Crystal record: Y2Hf4C3N3 (P2/m)

This crystal was modelled from YHf2N3 (P-3m1) by making a 1 + 1 superlattice of N and C (11-20) planes (on the ordered crystal's own axes).

How was it computed?
r2SCAN: meta-GGA DFT (VASP), gave the structure
PBEsol: plane-wave DFT (VASP), relaxed for itself
PET-OMat-S: machine-learned potential, relaxed for itself

Computing times, on virtual CPUs of a shared AMD EPYC server
Method | k-points | One run
r2SCAN (VASP) | 9×6×4 | not given
r2SCAN (GPAW) | 9×6×4 | 14 min on 8 CPUs
PBEsol (VASP) | 9×6×4 | not given
r2SCAN-L (VASP) | 9×6×4 | not given
revTPSS (VASP) | 9×6×4 | not given
HSE06 (VASP) | 10×6×4 | not given
PET-OMat-S | n/a | under 1 s on 1 CPU
One run is the wall time to compute the 12-atom cell from scratch, at fixed geometry with those k-points, plus any analysis of its bands, orbitals and charges, which differs between methods. HSE06 (VASP) takes its exact exchange from every second k-point along each axis.

The formation energy's elemental references include diamond-cubic C. The density of states is a broadened average over interpolated bands, and can be 20% or more from the value at the Fermi level itself.

Where are the atoms?
data_Y2Hf4C3N3
_symmetry_space_group_name_H-M 'P2/m'
_symmetry_Int_Tables_number 10
_cell_length_a 5.721
_cell_length_b 3.308
_cell_length_c 8.215
_cell_angle_alpha 90
_cell_angle_beta 90.1
_cell_angle_gamma 90
loop_
_atom_site_label
_atom_site_fract_x
_atom_site_fract_y
_atom_site_fract_z
C1 0 0 0.5
N1 0.5 0.5 0.5
C2 0.3349 0 0.1877
N2 0.1685 0.5 0.8109
Y1 0 0 0
Y2 0.5 0.5 0
Hf1 0.3332 0 0.6639
Hf2 0.1675 0.5 0.339

What is known of its stability?
At 0 K, PET-OMat-S finds no imaginary vibration in a supercell of 24 atoms.

What does the calculation predict?
Property | r2SCAN | PBEsol | PET-OMat-S
Formation energy (eV/atom) | −1.550 | −1.432 | −1.353
Volume per atom (Å³) | 12.96 | 12.69 | 13.06
Bulk modulus (GPa) | n/a | n/a | 205
Density of states within 0.4 eV of E_F (states/eV per atom) | 0.15 | 0.17 | n/a

It has no band gap in r2SCAN, and the states at the Fermi level are mainly Hf d and Y d. It has none in HSE06 either.